Relaxed structures: MgSiN2

In MgSiN2, one N atom in 16 (site 2 of 2) was replaced by F, Cl or Ge. All runs used one cell of 32 atoms, in which the atoms and the lattice relaxed.

F substituting for N (site 2 of 2) in MgSiN2 (Pna21), 1 in 16, relaxed in HSE06:
32
Lattice="-5.2828 -0.0955 -5.0804 5.2154 0.0396 -5.0091 -0.0488 -6.4429 5.0086" pbc="T T T"
Mg -0.551 -0.92 -7.492
N -0.325 -3.806 -5.795
N 1.986 -2.194 -5.42
N -0.613 -0.985 -5.336
Si 0.325 -2.437 -4.961
Si 2.978 -0.814 -4.956
Mg -2.181 -4.062 -4.947
Si -2.338 -0.813 -4.926
F -0.107 -6.005 -3.711
N -4.999 -2.672 -3.275
N 0.22 -2.668 -3.236
N 2.833 -0.635 -3.204
N -2.512 -0.546 -3.2
N 3.175 -4.153 -2.901
N -2.002 -4.305 -2.845
Mg -0.535 -0.835 -2.617
Si -3.003 -5.709 -2.487
Mg -3.072 -2.457 -2.504
Mg 2.128 -2.408 -2.453
Si -0.259 -4.094 -2.366
Si 2.138 -5.464 -2.35
N -2.94 -5.872 -0.758
N 2.368 -5.764 -0.634
N -0.267 -3.866 -0.633
N -0.627 -1.121 -0.553
Mg -4.958 -5.818 -0.503
N 2.061 -2.171 -0.321
Mg -2.233 -4.053 -0.021
Mg 0.435 -5.652 0.089
Si 0.358 -2.411 0.067
N 0.55 -5.43 2.213
Si -0.377 -3.967 2.569

F substituting for N (site 2 of 2) in MgSiN2 (Pna21), 1 in 16, relaxed in PBEsol:
32
Lattice="-5.2954 -0.0838 -5.0928 5.2322 0.0359 -5.0259 -0.0415 -6.4577 5.0282" pbc="T T T"
Mg -0.526 -0.887 -7.517
N -0.319 -3.807 -5.816
N 2.005 -2.197 -5.431
N -0.604 -0.98 -5.348
Si 0.337 -2.44 -4.976
Si 3 -0.816 -4.962
Mg -2.173 -4.062 -4.947
Si -2.338 -0.816 -4.941
F -0.163 -5.904 -3.723
N -5.009 -2.658 -3.282
N 0.229 -2.687 -3.245
N -2.518 -0.558 -3.206
N 2.851 -0.641 -3.206
N 3.187 -4.17 -2.918
N -2.025 -4.292 -2.836
Mg -0.531 -0.846 -2.626
Si -3.009 -5.714 -2.486
Mg -3.081 -2.461 -2.498
Mg 2.145 -2.423 -2.458
Si -0.266 -4.12 -2.378
Si 2.155 -5.49 -2.349
N -2.942 -5.882 -0.749
N 2.399 -5.776 -0.624
N -0.263 -3.881 -0.635
Mg -4.962 -5.813 -0.509
N -0.611 -1.116 -0.545
N 2.077 -2.191 -0.328
Mg -2.235 -4.061 -0.019
Mg 0.453 -5.665 0.091
Si 0.369 -2.421 0.065
N 0.551 -5.448 2.222
Si -0.378 -3.974 2.573

F substituting for N (site 2 of 2) in MgSiN2 (Pna21), 1 in 16, relaxed in r2SCAN:
32
Lattice="-5.2901 -0.0945 -5.0879 5.2214 0.036 -5.0153 -0.0454 -6.447 5.0137" pbc="T T T"
Mg -0.544 -0.909 -7.503
N -0.326 -3.809 -5.804
N 1.99 -2.198 -5.426
N -0.612 -0.987 -5.339
Mg -2.18 -4.066 -4.952
Si 0.327 -2.442 -4.967
Si 2.984 -0.819 -4.96
Si -2.341 -0.816 -4.932
F -0.108 -6.006 -3.736
N -5.007 -2.668 -3.28
N 0.224 -2.673 -3.239
N -2.514 -0.551 -3.204
N 2.841 -0.638 -3.206
N 3.179 -4.16 -2.906
N -2.009 -4.306 -2.849
Mg -0.535 -0.839 -2.627
Si -3.006 -5.715 -2.491
Mg -3.079 -2.459 -2.506
Mg 2.133 -2.414 -2.455
Si 2.147 -5.477 -2.351
Si -0.265 -4.096 -2.365
N -2.942 -5.878 -0.761
N 2.379 -5.77 -0.632
N -0.271 -3.868 -0.63
N -0.627 -1.123 -0.559
Mg -4.962 -5.82 -0.518
N 2.065 -2.177 -0.322
Mg -2.238 -4.058 -0.019
Mg 0.441 -5.655 0.083
Si 0.359 -2.411 0.068
N 0.551 -5.433 2.215
Si -0.377 -3.966 2.572

Cl substituting for N (site 2 of 2) in MgSiN2 (Pna21), 1 in 16, relaxed in HSE06:
32
Lattice="-5.3712 0.0137 -5.0497 5.397 -0.0682 -5.0769 0.0373 -6.5281 5.0279" pbc="T T T"
Mg -0.59 -1.107 -7.552
N -0.196 -3.914 -5.824
N -0.576 -1.075 -5.46
N 2.095 -2.269 -5.438
Si 0.425 -2.497 -5.001
Si 3.108 -0.92 -4.98
Si -2.279 -0.815 -5.026
N 0.372 -2.748 -3.31
N -2.357 -0.53 -3.313
N -5.018 -2.66 -3.229
N 2.917 -0.734 -3.243
Cl 0.605 -5.612 -3.031
N -2.132 -4.401 -3.034
N 3.402 -4.305 -2.931
Mg -0.481 -0.949 -2.555
Si -2.996 -5.771 -2.52
Mg 2.188 -2.571 -2.504
Mg -3.103 -2.356 -2.479
Si 2.699 -5.788 -2.447
Si -0.906 -3.369 -2.268
N 2.56 -5.982 -0.754
N -2.859 -5.92 -0.777
N -0.216 -3.896 -0.68
Mg -4.877 -5.761 -0.419
N 2.12 -2.251 -0.383
N -0.563 -1.025 -0.279
Mg 0.512 -5.755 -0.026
Mg 3.227 -4.091 -0.002
Mg -2.221 -4.042 0.005
Si 0.418 -2.458 0.09
N 0.606 -5.589 2.202
Si -0.276 -4.082 2.574

Cl substituting for N (site 2 of 2) in MgSiN2 (Pna21), 1 in 16, relaxed in PBEsol:
32
Lattice="-5.3817 0.0126 -5.0639 5.4042 -0.0641 -5.0876 0.0357 -6.5488 5.0424" pbc="T T T"
Mg -0.588 -1.102 -7.57
N -0.202 -3.925 -5.836
N 2.1 -2.275 -5.458
N -0.575 -1.075 -5.473
Si 0.425 -2.503 -5.015
Si 3.113 -0.921 -4.993
Si -2.284 -0.818 -5.04
N 0.375 -2.758 -3.315
N -2.368 -0.545 -3.317
N -5.029 -2.667 -3.238
N 2.922 -0.736 -3.249
Cl 0.589 -5.608 -3.029
N -2.146 -4.403 -3.04
N 3.401 -4.314 -2.941
Mg -0.475 -0.946 -2.561
Si -3.007 -5.789 -2.527
Si 2.696 -5.804 -2.45
Mg 2.197 -2.579 -2.508
Mg -3.114 -2.371 -2.489
Si -0.904 -3.381 -2.267
N -2.867 -5.935 -0.776
N 2.559 -5.995 -0.748
N -0.216 -3.914 -0.678
Mg -4.89 -5.777 -0.409
N 2.126 -2.259 -0.387
N -0.56 -1.027 -0.286
Mg 0.512 -5.775 -0.02
Mg -2.231 -4.056 0.007
Mg 3.225 -4.1 -0.002
Si 0.42 -2.466 0.088
N 0.602 -5.61 2.205
Si -0.28 -4.097 2.579

Cl substituting for N (site 2 of 2) in MgSiN2 (Pna21), 1 in 16, relaxed in r2SCAN:
32
Lattice="-5.3792 0.013 -5.0552 5.4036 -0.0707 -5.0809 0.0391 -6.5339 5.0307" pbc="T T T"
Mg -0.591 -1.11 -7.559
N -0.196 -3.92 -5.829
N -0.576 -1.077 -5.465
N 2.098 -2.273 -5.444
Si 0.426 -2.502 -5.005
Si 3.112 -0.923 -4.983
Si -2.281 -0.816 -5.03
N 0.372 -2.752 -3.312
N -2.36 -0.534 -3.314
N -5.025 -2.663 -3.232
N 2.922 -0.736 -3.244
Cl 0.603 -5.626 -3.041
N -2.138 -4.404 -3.042
N 3.406 -4.311 -2.935
Mg -0.481 -0.95 -2.558
Si -3 -5.777 -2.525
Si 2.703 -5.797 -2.451
Mg 2.191 -2.576 -2.507
Mg -3.108 -2.361 -2.484
Si -0.909 -3.373 -2.271
N 2.563 -5.989 -0.756
N -2.861 -5.925 -0.779
N -0.215 -3.9 -0.681
Mg -4.881 -5.766 -0.422
N 2.124 -2.253 -0.384
N -0.564 -1.026 -0.282
Mg 0.515 -5.761 -0.028
Mg 3.231 -4.097 -0.007
Mg -2.222 -4.045 0.002
Si 0.42 -2.461 0.091
N 0.607 -5.595 2.204
Si -0.276 -4.086 2.577

Ge substituting for N (site 2 of 2) in MgSiN2 (Pna21), 1 in 16, spin-polarized, relaxed in HSE06:
32
Lattice="-5.4763 -0.0078 -5.0795 5.4288 -0.0744 -5.0295 0.0647 -6.4722 5.0013" pbc="T T T"
Mg -0.75 -1.184 -7.479
N -0.242 -3.866 -5.828
N 2.078 -2.269 -5.388
N -0.634 -1.079 -5.403
Si 0.375 -2.48 -4.982
Si 3.113 -0.892 -4.959
Si -2.354 -0.837 -4.976
N -5.133 -2.62 -3.298
Ge 0.559 -5.655 -3.165
N 0.234 -2.652 -3.245
N 2.921 -0.682 -3.222
N -2.323 -0.626 -3.236
N 3.491 -4.271 -2.909
N -2.25 -4.141 -2.886
Mg -0.432 -0.858 -2.623
Si -3.04 -5.681 -2.522
Mg 2.165 -2.568 -2.512
Mg -3.254 -2.34 -2.502
Si 2.657 -5.726 -2.428
Si -0.58 -3.926 -2.371
N -2.882 -5.9 -0.801
N 2.628 -5.886 -0.683
N -0.317 -3.831 -0.65
Mg -4.981 -5.79 -0.57
N -0.664 -1.1 -0.503
N 2.113 -2.229 -0.378
Mg 0.546 -5.697 -0.131
Mg -2.285 -4.054 0.014
Mg 3.287 -4.026 0.053
Si 0.38 -2.405 0.056
N 0.685 -5.492 2.195
Si -0.259 -4.017 2.546

Ge substituting for N (site 2 of 2) in MgSiN2 (Pna21), 1 in 16, spin-polarized, relaxed in PBEsol:
32
Lattice="-5.4835 -0.0093 -5.0932 5.4384 -0.072 -5.0457 0.0612 -6.4881 5.0169" pbc="T T T"
Mg -0.749 -1.181 -7.488
N -0.244 -3.876 -5.846
N 2.086 -2.276 -5.406
N -0.63 -1.079 -5.407
Si 0.381 -2.49 -4.994
Si 3.122 -0.893 -4.975
Si -2.359 -0.84 -4.988
N 0.238 -2.666 -3.252
N -5.14 -2.619 -3.305
Ge 0.553 -5.672 -3.184
N 2.926 -0.688 -3.232
N -2.33 -0.629 -3.243
N 3.492 -4.275 -2.921
N -2.26 -4.148 -2.895
Mg -0.429 -0.86 -2.638
Si -3.046 -5.696 -2.532
Mg 2.172 -2.579 -2.517
Mg -3.257 -2.343 -2.503
Si 2.651 -5.733 -2.435
Si -0.583 -3.943 -2.373
N -2.886 -5.914 -0.804
N 2.629 -5.895 -0.681
Mg -4.99 -5.802 -0.571
N -0.321 -3.842 -0.645
N -0.662 -1.099 -0.514
N 2.119 -2.236 -0.382
Mg 0.544 -5.711 -0.136
Mg -2.296 -4.065 0.017
Mg 3.291 -4.032 0.057
Si 0.382 -2.408 0.055
N 0.683 -5.506 2.194
Si -0.261 -4.025 2.549

Ge substituting for N (site 2 of 2) in MgSiN2 (Pna21), 1 in 16, spin-polarized, relaxed in r2SCAN:
32
Lattice="-5.4821 -0.0079 -5.0825 5.4353 -0.0753 -5.0332 0.0649 -6.4779 5.0041" pbc="T T T"
Mg -0.745 -1.176 -7.488
N -0.244 -3.871 -5.83
N 2.081 -2.273 -5.393
N -0.633 -1.08 -5.408
Si 0.377 -2.483 -4.986
Si 3.118 -0.894 -4.963
Si -2.356 -0.839 -4.98
N -5.139 -2.621 -3.298
Ge 0.562 -5.657 -3.163
N 0.234 -2.654 -3.247
N 2.925 -0.685 -3.224
N -2.325 -0.629 -3.238
N 3.495 -4.276 -2.913
N -2.251 -4.148 -2.889
Mg -0.432 -0.857 -2.624
Si -3.046 -5.688 -2.524
Mg 2.17 -2.571 -2.516
Mg -3.255 -2.345 -2.506
Si 2.658 -5.732 -2.432
Si -0.578 -3.931 -2.373
N -2.886 -5.908 -0.801
N 2.633 -5.893 -0.684
Mg -4.984 -5.792 -0.561
N -0.321 -3.833 -0.65
N -0.662 -1.099 -0.502
N 2.116 -2.234 -0.379
Mg 0.547 -5.701 -0.139
Mg -2.288 -4.059 0.013
Mg 3.29 -4.031 0.052
Si 0.38 -2.408 0.057
N 0.685 -5.497 2.194
Si -0.261 -4.02 2.549
